Relaxed structures: TiPd4Au3

In TiPd4Au3, one Au atom in 12 (next to 4 Au and 8 Pd) was replaced by Ni, Cu or In. All runs used one cell of 32 atoms, in which the atoms and the lattice relaxed.

TiPd4Au3 (C2/m), relaxed in r2SCAN:
{"group": "C2/m", "cell": {"a": 5.709, "b": 5.71, "c": 8.281, "beta": 110.15}, "sites": [["Au", "2b", 0, 0.5, 0], ["Au", "4i", 0.2469, 0.5, 0.4937], ["Pd", "8j", 0.1314, 0.25, 0.7628], ["Ti", "2a", 0, 0, 0]]}

TiPd4Au3 (C2/m), relaxed in PBEsol:
{"group": "C2/m", "cell": {"a": 5.659, "b": 5.661, "c": 8.211, "beta": 110.14}, "sites": [["Au", "2b", 0, 0.5, 0], ["Au", "4i", 0.2472, 0.5, 0.4945], ["Pd", "8j", 0.1307, 0.25, 0.7615], ["Ti", "2a", 0, 0, 0]]}

Ni substituting for Au (next to 4 Au and 8 Pd) in TiPd4Au3 (C2/m), 1 in 12, relaxed in r2SCAN:
32
Lattice="-8.0387 0.0001 -0.0007 -0.0001 8.0387 0.0007 2.009 2.009 -7.7419" pbc="T T T"
Ti -6.028 2.011 -7.74
Au -4.022 4.017 -7.737
Au 0.001 8.04 -7.731
Pd -4.01 2.007 -5.888
Pd -0.011 2.012 -5.887
Pd -6.032 4.029 -5.888
Pd -2.009 4.053 -5.892
Pd -3.986 6.03 -5.892
Pd -0.035 6.026 -5.89
Pd -6.027 8.028 -5.887
Pd -2.013 8.004 -5.89
Au -3.962 4.077 -3.912
Au -0.058 4.077 -3.911
Au -3.962 7.981 -3.911
Au -0.058 7.981 -3.913
Au -6.029 2.01 -3.839
Au -2.01 2.009 -3.824
Au -6.029 6.028 -3.824
Ni -2.008 6.031 -3.772
Pd -2.008 4.048 -1.864
Pd -3.991 6.031 -1.864
Pd -0.029 6.031 -1.865
Pd -2.008 8.01 -1.865
Pd -4.022 2.007 -1.848
Pd 0.002 2.007 -1.85
Pd -6.032 4.017 -1.848
Pd -6.032 8.041 -1.85
Au -2.008 2.008 -0.007
Ti -4.021 4.018 -0.014
Ti 0.002 4.017 -0.011
Au -6.031 6.031 -0.007
Ti -4.021 8.041 -0.011

Ni substituting for Au (next to 4 Au and 8 Pd) in TiPd4Au3 (C2/m), 1 in 12, relaxed in PBEsol:
32
Lattice="-7.9704 0.0002 -0.0005 -0.0002 7.9704 0.0005 1.9921 1.9921 -7.6793" pbc="T T T"
Ti -5.977 1.994 -7.679
Au -3.987 3.984 -7.675
Au 0 7.971 -7.668
Pd -3.975 1.991 -5.832
Pd -0.01 1.995 -5.831
Pd -5.98 3.995 -5.832
Pd -1.992 4.019 -5.832
Pd -3.952 5.979 -5.832
Pd -0.034 5.975 -5.83
Pd -1.995 7.937 -5.83
Pd -5.976 7.961 -5.831
Au -3.935 4.035 -3.876
Au -0.05 4.035 -3.875
Au -3.936 7.92 -3.875
Au -0.05 7.921 -3.876
Au -5.978 1.993 -3.81
Au -1.993 1.992 -3.799
Au -5.978 5.977 -3.799
Ni -1.992 5.979 -3.764
Pd -1.991 4.014 -1.858
Pd -3.957 5.98 -1.858
Pd -0.029 5.979 -1.858
Pd -1.991 7.942 -1.858
Pd -3.987 1.989 -1.843
Pd 0.001 1.99 -1.843
Pd -5.981 3.984 -1.843
Pd -5.98 7.971 -1.843
Ti -3.987 0.001 -0.007
Au -1.992 1.992 -0.006
Ti -3.987 3.984 -0.013
Ti 0.001 3.984 -0.007
Au -5.978 5.979 -0.006

Cu substituting for Au (next to 4 Au and 8 Pd) in TiPd4Au3 (C2/m), 1 in 12, relaxed in r2SCAN:
32
Lattice="-8.0512 0.0008 -0.0008 -0.0008 8.0512 0.0008 2.0118 2.0118 -7.7402" pbc="T T T"
Ti 2.011 2.011 -7.739
Au 0 8.052 -7.736
Pd -4.021 2.011 -5.89
Pd -0.006 2.013 -5.888
Pd -6.041 4.031 -5.89
Pd -2.013 4.049 -5.893
Pd -4.003 6.039 -5.893
Pd -0.026 6.037 -5.891
Pd -6.039 8.046 -5.888
Pd -2.015 8.026 -5.891
Au -3.977 4.075 -3.914
Au -0.05 4.074 -3.912
Au -3.978 8.002 -3.912
Au -0.05 8.002 -3.912
Au -6.038 2.014 -3.836
Au -2.014 2.013 -3.826
Au -6.039 6.038 -3.826
Cu -2.014 6.038 -3.771
Pd -4.026 2.011 -1.85
Pd -0.001 2.012 -1.851
Pd -6.041 4.026 -1.85
Pd -2.012 4.045 -1.857
Pd -4.007 6.04 -1.857
Pd -0.019 6.039 -1.857
Pd -2.013 8.033 -1.857
Pd -6.04 8.051 -1.851
Au -6.04 2.012 -0.001
Au -2.012 2.012 -0.005
Ti -4.025 4.027 -0.004
Ti -0.001 4.026 -0.005
Au -6.04 6.04 -0.005
Ti -4.026 8.051 -0.005

Cu substituting for Au (next to 4 Au and 8 Pd) in TiPd4Au3 (C2/m), 1 in 12, relaxed in PBEsol:
32
Lattice="-7.9822 0.0009 -0.0008 -0.0009 7.9822 0.0008 1.9946 1.9946 -7.6764" pbc="T T T"
Au -0.001 7.982 -7.671
Pd -3.986 1.994 -5.833
Pd -0.006 1.996 -5.83
Pd -5.989 3.997 -5.833
Pd -1.996 4.015 -5.834
Pd -3.968 5.987 -5.834
Pd -0.025 5.985 -5.831
Pd -5.987 7.977 -5.83
Pd -1.998 7.958 -5.831
Au -3.95 4.033 -3.877
Au -0.043 4.033 -3.875
Au -3.95 7.94 -3.875
Au -0.043 7.94 -3.875
Au -5.986 1.997 -3.807
Au -1.997 1.996 -3.8
Au -5.987 5.986 -3.8
Cu -1.997 5.986 -3.76
Pd -1.995 4.01 -1.851
Pd -3.973 5.988 -1.851
Pd -3.991 1.993 -1.845
Pd -0.002 1.995 -1.844
Pd -5.99 3.993 -1.845
Pd -0.019 5.987 -1.85
Pd -5.989 7.982 -1.844
Pd -1.996 7.964 -1.85
Au -5.988 1.995 -0.002
Au -1.995 1.995 -0.005
Ti -3.99 3.993 -0.004
Ti -0.001 3.992 -0.001
Au -5.988 5.988 -0.005
Ti -3.991 7.982 -0.001
Ti -0.002 7.981 0

In substituting for Au (next to 4 Au and 8 Pd) in TiPd4Au3 (C2/m), 1 in 12, relaxed in r2SCAN:
32
Lattice="-8.0803 0.0012 -0.0007 -0.0012 8.0803 0.0007 2.0191 2.0191 -7.7972" pbc="T T T"
Ti -6.057 2.024 -7.795
Au -4.038 4.044 -7.791
Au -0.004 4.043 -7.79
Au -4.038 8.077 -7.79
Pd -4.044 2.019 -5.954
Pd 0.003 2.014 -5.959
Pd -6.063 4.037 -5.954
Pd -6.067 8.084 -5.959
Pd -2.019 4.047 -5.936
Pd -4.034 6.063 -5.936
Pd -0.007 6.065 -5.942
Pd -2.017 8.074 -5.942
Au -4.052 4.03 -3.959
Au 0.01 4.029 -3.958
Au -4.053 8.092 -3.958
Au 0.009 8.09 -3.952
Au -6.062 2.02 -3.842
Au -2.02 2.019 -3.847
Au -6.063 6.062 -3.847
In -2.021 6.061 -3.82
Pd -2.021 4.033 -1.861
Pd -4.049 6.061 -1.861
Pd 0.006 6.06 -1.857
Pd -2.021 8.087 -1.857
Pd -4.041 2.019 -1.843
Pd -0.001 2.018 -1.839
Pd -6.062 4.041 -1.843
Pd -6.063 8.081 -1.839
Ti -4.044 0.005 -0.008
Ti -8.077 4.038 -0.008
Ti -4.044 4.037 -0.003
Au -2.025 6.057 -0.009

In substituting for Au (next to 4 Au and 8 Pd) in TiPd4Au3 (C2/m), 1 in 12, relaxed in PBEsol:
32
Lattice="-8.0109 0.0011 0.0002 -0.0011 8.0109 -0.0002 2.0026 2.0026 -7.7372" pbc="T T T"
Au -4.003 4.009 -7.733
Au -0.003 4.009 -7.729
Au -4.003 8.009 -7.729
Pd -4.009 2.003 -5.897
Pd 0.004 1.998 -5.902
Pd -6.009 4.003 -5.897
Pd -2.002 4.009 -5.884
Pd -4.003 6.01 -5.884
Pd -0.003 6.013 -5.888
Pd -6.014 8.016 -5.902
Pd -1.999 8.009 -5.888
Au -4.019 3.993 -3.923
Au 0.012 3.992 -3.923
Au -4.02 8.024 -3.923
Au 0.011 8.023 -3.917
Au -6.009 2.003 -3.816
Au -2.002 2.002 -3.823
Au -6.01 6.01 -3.823
In -2.003 6.009 -3.797
Pd -2.003 3.996 -1.852
Pd -4.016 6.009 -1.852
Pd -4.005 2.003 -1.839
Pd -0.001 2.002 -1.836
Pd -6.009 4.007 -1.839
Pd 0.009 6.008 -1.849
Pd -6.01 8.011 -1.836
Pd -2.004 8.021 -1.849
Ti -8.008 0.004 0
Ti -4.008 0.004 -0.006
Ti -8.008 4.004 -0.006
Ti -4.009 4.003 -0.004
Au -2.007 6.005 -0.01
